Relaxed structures from a DFT study of F on As's site in BAs (F-43m); F relaxed off the site

They can include metastable forms, forms that only their symmetry keeps from distorting, and reference structures, such as a clean host or a free molecule. Many lattices were held, and may come from another functional.

A supercell with the defect (31 As, 32 B and 1 F atoms, charge +1, net moment 1 μB), relaxed in r2SCAN:
64
Lattice="0 9.573 0 -9.573 0 0 0 0 9.573" pbc="T T T"
B -2.405 2.389 0.004
B -9.569 4.798 0.004
B -7.174 7.177 0.007
B -4.784 9.567 0.007
As -3.595 1.195 1.198
As -5.98 3.593 1.216
As -1.203 3.596 1.177
As -8.375 5.988 1.198
As -3.593 5.986 1.201
As -5.974 8.367 1.2
As -1.201 8.373 1.216
F -7.998 0.816 1.572
B -2.403 0.003 2.39
B -4.784 2.386 2.399
B -7.183 4.796 2.39
B -2.404 4.797 2.401
B -9.566 7.177 2.399
B -4.785 7.178 2.397
B -7.175 9.568 2.397
B -0.181 2.574 2.566
As -5.975 1.193 3.599
As -1.2 1.177 3.593
As -8.358 3.593 3.593
As -3.591 3.59 3.589
As -5.981 5.983 3.593
As -1.197 5.984 3.589
As -8.373 8.367 3.599
As -3.591 8.374 3.593
B -7.175 2.386 4.789
B -2.403 2.398 4.793
B -4.786 4.786 4.787
B -0.005 4.796 4.793
B -7.177 7.178 4.788
B -2.394 7.179 4.787
B -9.566 9.567 4.789
B -4.786 9.569 4.788
As -8.375 1.195 5.979
As -3.593 1.193 5.98
As -5.984 3.59 5.982
As -1.198 3.59 5.981
As -8.373 5.986 5.98
As -3.59 5.982 5.984
As -5.981 8.374 5.983
As -1.197 8.377 5.982
B -7.183 0.003 7.17
B -9.569 2.389 7.168
B -4.781 2.398 7.17
B -7.173 4.797 7.169
B -2.394 4.786 7.18
B -4.786 7.179 7.18
B -0.005 7.173 7.17
B -2.404 9.565 7.169
As -5.98 1.177 8.373
As -1.204 1.216 8.37
As -8.397 3.596 8.37
As -3.592 3.59 8.376
As -5.984 5.984 8.376
As -1.197 5.985 8.376
As -8.357 8.373 8.373
As -3.591 8.377 8.376
B -7.007 2.575 9.392
B -0.182 9.399 9.391
B -4.781 4.796 9.568
B -2.403 7.173 9.568

A supercell with the defect (107 As, 108 B and 1 F atoms, charge +1, net moment 1 μB), relaxed in r2SCAN:
216
Lattice="0 14.3596 0 -14.3596 0 0 0 0 14.3596" pbc="T T T"
B -4.791 -0.001 -0.001
B -7.179 2.392 0.001
B -2.407 2.392 0.002
B -4.79 4.788 0
B 0 4.8 0.004
B -11.966 7.184 -0.001
B -2.395 7.183 0
B -9.572 9.574 0.001
B 0.001 9.573 0.001
B -11.961 11.961 0.008
B -7.18 11.965 0.001
B -9.565 14.352 0.01
As -8.372 1.194 1.199
As -3.598 1.196 1.197
As -10.763 3.595 1.219
As -5.985 3.591 1.197
As -1.207 3.598 1.18
As -13.164 5.992 1.197
As -8.372 5.988 1.201
As -3.598 5.99 1.194
As -10.769 8.378 1.198
As -5.984 8.376 1.197
As -1.199 8.378 1.197
As -13.162 10.767 1.199
As -8.372 10.764 1.199
As -3.597 10.764 1.2
As -10.753 13.146 1.202
As -5.985 13.16 1.198
As -1.202 13.159 1.213
F -12.747 0.825 1.562
B -2.404 0.004 2.39
B -9.565 2.384 2.4
B -4.791 2.394 2.394
B -11.972 4.797 2.39
B -7.179 4.788 2.395
B -2.409 4.801 2.4
B -9.573 7.181 2.393
B -4.79 7.183 2.396
B -0.001 7.184 2.395
B -11.964 9.572 2.396
B -7.178 9.57 2.394
B -2.395 9.572 2.394
B -14.353 11.962 2.398
B -9.564 11.957 2.398
B -4.789 11.965 2.394
B -11.948 14.352 2.399
B -7.178 14.356 2.396
B -0.181 2.573 2.562
As -10.754 1.191 3.606
As -5.985 1.195 3.592
As -1.202 1.181 3.594
As -13.147 3.591 3.593
As -8.375 3.592 3.591
As -3.594 3.589 3.591
As -10.769 5.986 3.592
As -5.984 5.984 3.591
As -1.197 5.986 3.59
As -13.163 8.378 3.592
As -8.376 8.376 3.592
As -3.592 8.376 3.591
As -10.767 10.766 3.594
As -5.984 10.767 3.592
As -1.199 10.769 3.59
As -13.16 13.155 3.598
As -8.373 13.159 3.594
As -3.594 13.161 3.592
B -4.789 0 4.788
B -11.961 2.385 4.792
B -7.18 2.392 4.788
B -2.407 2.398 4.798
B -9.574 4.786 4.787
B -4.789 4.788 4.788
B -0.006 4.797 4.797
B -11.967 7.182 4.787
B -7.18 7.18 4.788
B -2.395 7.182 4.788
B -9.572 9.571 4.789
B -4.787 9.573 4.788
B 0 9.574 4.787
B -11.964 11.962 4.791
B -7.178 11.964 4.789
B -2.394 11.966 4.786
B -14.353 14.355 4.791
B -9.564 14.355 4.796
As -13.162 1.194 5.986
As -8.372 1.194 5.988
As -3.597 1.193 5.989
As -10.77 3.591 5.985
As -5.985 3.59 5.984
As -1.197 3.588 5.985
As -13.161 5.988 5.988
As -8.377 5.983 5.984
As -3.59 5.982 5.983
As -10.769 8.376 5.985
As -5.983 8.375 5.984
As -1.197 8.378 5.984
As -13.162 10.767 5.985
As -8.376 10.767 5.985
As -3.591 10.769 5.984
As -10.768 13.159 5.986
As -5.984 13.16 5.986
As -1.199 13.162 5.984
B -7.178 -0.001 7.182
B -2.395 -0.001 7.181
B -9.572 2.393 7.179
B -4.79 2.395 7.182
B 0.001 2.392 7.18
B -11.965 4.788 7.181
B -7.18 4.787 7.18
B -2.395 4.787 7.18
B -9.572 7.18 7.18
B -4.787 7.18 7.18
B -0.003 7.183 7.181
B -11.966 9.572 7.18
B -7.179 9.572 7.181
B -2.394 9.573 7.179
B -9.572 11.964 7.181
B -4.787 11.965 7.18
B 0 11.966 7.178
B -11.964 14.357 7.18
As -10.769 1.195 8.375
As -5.984 1.196 8.377
As -1.199 1.196 8.375
As -13.164 3.591 8.375
As -8.377 3.589 8.375
As -3.592 3.59 8.376
As -10.769 5.984 8.377
As -5.984 5.983 8.376
As -1.198 5.984 8.376
As -13.162 8.377 8.376
As -8.376 8.376 8.377
As -3.591 8.376 8.377
As -10.769 10.768 8.377
As -5.983 10.768 8.377
As -1.197 10.769 8.375
As -13.163 13.161 8.375
As -8.376 13.161 8.377
As -3.592 13.162 8.377
B -9.573 0 9.571
B -0.001 -0.001 9.568
B -11.966 2.394 9.568
B -7.179 2.395 9.57
B -2.395 2.393 9.57
B -9.571 4.788 9.571
B -4.787 4.787 9.572
B 0 4.787 9.571
B -11.964 7.182 9.571
B -7.18 7.18 9.573
B -2.395 7.18 9.573
B -9.572 9.573 9.573
B -4.787 9.573 9.573
B -0.003 9.572 9.57
B -11.967 11.965 9.571
B -7.18 11.965 9.573
B -2.395 11.965 9.571
B -4.79 14.357 9.57
As -13.164 1.196 10.761
As -8.372 1.193 10.765
As -3.598 1.199 10.763
As -10.77 3.589 10.765
As -5.985 3.59 10.768
As -1.201 3.592 10.766
As -13.167 5.989 10.764
As -8.377 5.983 10.77
As -3.592 5.984 10.769
As -10.769 8.376 10.769
As -5.984 8.376 10.77
As -1.198 8.377 10.769
As -13.161 10.764 10.765
As -8.377 10.769 10.77
As -3.59 10.769 10.77
As -10.769 13.16 10.767
As -5.984 13.161 10.769
As -1.197 13.163 10.767
B -11.972 0.003 11.955
B -7.179 -0.001 11.965
B -9.561 2.4 11.954
B -4.79 2.393 11.965
B 0 2.389 11.952
B -11.956 4.8 11.953
B -7.179 4.788 11.965
B -2.394 4.787 11.966
B -9.571 7.182 11.964
B -4.787 7.18 11.965
B 0 7.182 11.965
B -11.965 9.572 11.965
B -7.18 9.573 11.966
B -2.395 9.572 11.966
B -9.574 11.966 11.967
B -4.789 11.964 11.965
B -0.006 11.956 11.955
B -2.409 14.353 11.952
As -10.763 1.175 13.158
As -5.985 1.196 13.162
As -1.207 1.214 13.155
As -13.187 3.596 13.157
As -8.374 3.589 13.164
As -3.596 3.592 13.16
As -10.77 5.987 13.164
As -5.985 5.984 13.162
As -1.201 5.987 13.16
As -13.164 8.378 13.162
As -8.377 8.377 13.163
As -3.592 8.377 13.163
As -10.77 10.768 13.161
As -5.985 10.769 13.163
As -1.197 10.768 13.165
As -13.147 13.16 13.162
As -8.375 13.161 13.161
As -3.594 13.162 13.164
B -11.784 2.582 14.171
B -0.182 14.19 14.179
B -9.561 4.799 14.352
B -7.179 7.182 14.358
B -4.79 9.571 14.358
B -2.407 11.955 14.355

A supercell with the defect (31 As, 32 B and 1 F atoms, charge +1, net moment 1 μB), relaxed in HSE06 with r2SCAN's correction to the forces for the k-mesh:
64
Lattice="0 9.5368 0 -9.5368 0 0 0 0 9.5368" pbc="T T T"
B -2.396 2.381 0.002
B -9.533 4.781 0.001
B -7.145 7.15 0.007
B -4.766 9.532 0.006
As -3.583 1.19 1.194
As -5.956 3.581 1.213
As -1.203 3.585 1.17
As -8.345 5.963 1.194
As -3.581 5.962 1.196
As -5.953 8.334 1.198
As -1.2 8.337 1.216
F -7.98 0.808 1.576
B -2.394 0.003 2.38
B -4.766 2.378 2.389
B -7.154 4.779 2.38
B -2.394 4.779 2.39
B -9.528 7.15 2.39
B -4.766 7.151 2.387
B -7.151 9.531 2.389
B -0.182 2.568 2.557
As -5.953 1.186 3.586
As -1.2 1.168 3.584
As -8.323 3.581 3.583
As -3.579 3.574 3.577
As -5.959 5.959 3.581
As -1.194 5.959 3.577
As -8.341 8.331 3.59
As -3.578 8.34 3.581
B -7.145 2.377 4.77
B -2.392 2.389 4.773
B -4.767 4.768 4.768
B -0.004 4.778 4.773
B -7.148 7.15 4.771
B -2.383 7.152 4.768
B -9.528 9.531 4.771
B -4.766 9.533 4.769
As -8.345 1.19 5.958
As -3.581 1.188 5.958
As -5.963 3.575 5.961
As -1.195 3.576 5.959
As -8.342 5.961 5.959
As -3.577 5.958 5.962
As -5.959 8.34 5.961
As -1.194 8.344 5.961
B -7.154 0.004 7.141
B -9.533 2.383 7.14
B -4.762 2.388 7.143
B -7.146 4.778 7.142
B -0.004 7.147 7.143
B -2.394 9.53 7.142
B -2.384 4.769 7.152
B -4.767 7.153 7.153
As -5.956 1.171 8.34
As -1.203 1.214 8.336
As -8.368 3.585 8.336
As -3.58 3.576 8.345
As -5.963 5.959 8.346
As -1.195 5.962 8.345
As -8.323 8.338 8.339
As -3.579 8.344 8.347
B -6.984 2.564 9.357
B -0.183 9.363 9.352
B -4.762 4.777 9.532
B -2.392 7.147 9.532

A supercell with the defect (31 As, 32 B and 1 F atoms, charge +1, net moment 1 μB), relaxed in PBEsol with r2SCAN's correction to the forces for the k-mesh:
64
Lattice="0 9.5552 0 -9.5552 0 0 0 0 9.5552" pbc="T T T"
B -2.401 2.386 0.003
B -7.158 7.164 0.006
B -4.777 9.552 0.004
As -3.591 1.193 1.196
As -5.974 3.582 1.208
As -1.199 3.591 1.166
As -8.359 5.975 1.195
As -3.585 5.975 1.199
As -5.969 8.356 1.198
As -1.196 8.357 1.219
F -8.049 0.797 1.591
B -2.399 0.005 2.383
B -4.777 2.385 2.391
B -7.161 4.791 2.383
B -2.395 4.786 2.397
B -9.544 7.162 2.395
B -4.776 7.169 2.391
B -7.181 9.551 2.393
B -0.178 2.578 2.564
As -5.969 1.19 3.588
As -1.196 1.169 3.587
As -8.334 3.593 3.589
As -3.586 3.58 3.581
As -5.967 5.972 3.587
As -1.195 5.971 3.583
As -8.357 8.342 3.602
As -3.584 8.357 3.586
B -7.158 2.383 4.78
B -2.394 2.396 4.78
B -4.775 4.776 4.778
B -0.004 4.789 4.783
B -7.158 7.162 4.782
B -2.388 7.167 4.777
B -9.544 9.548 4.782
B -4.775 9.553 4.775
As -8.359 1.193 5.968
As -3.585 1.19 5.969
As -5.972 3.581 5.975
As -1.196 3.584 5.969
As -8.354 5.972 5.972
As -3.583 5.969 5.974
As -5.967 8.356 5.972
As -1.195 8.36 5.972
B -7.162 0.006 7.153
B -9.548 2.392 7.151
B -4.772 2.39 7.158
B -7.159 4.786 7.158
B -2.387 4.777 7.166
B -4.775 7.166 7.167
B -0.004 7.16 7.154
B -2.395 9.547 7.157
As -5.974 1.18 8.362
As -1.199 1.222 8.352
As -8.376 3.589 8.355
As -3.589 3.583 8.361
As -5.972 5.969 8.363
As -1.196 5.975 8.36
As -8.334 8.354 8.351
As -3.586 8.362 8.364
B -7.027 2.544 9.399
B -0.178 9.38 9.365
B -2.394 7.164 9.548
B -9.548 4.792 9.552
B -4.772 4.785 9.554
